Relaxed structures: Cd5S4Te

In Cd5S4Te, every Cd atom was replaced by Mg, Zn or Hg. Each began in the structure of Cd5S4Te, and the atoms and the lattice relaxed within its symmetry.

Hg5S4Te (I-4m2), held on the lattice of Cd5S4Te, relaxed in PBEsol (VASP):
{"group": "I-4m2", "cell": {"a": 4.234, "c": 29.576}, "sites": [["Hg", "2a", 0, 0, 0], ["Hg", "4e", 0, 0, 0.1901], ["Hg", "4e", 0, 0, 0.4053], ["S", "4f", 0, 0.5, 0.1423], ["S", "4f", 0, 0.5, 0.5474], ["Te", "2d", 0, 0.5, 0.75]]}
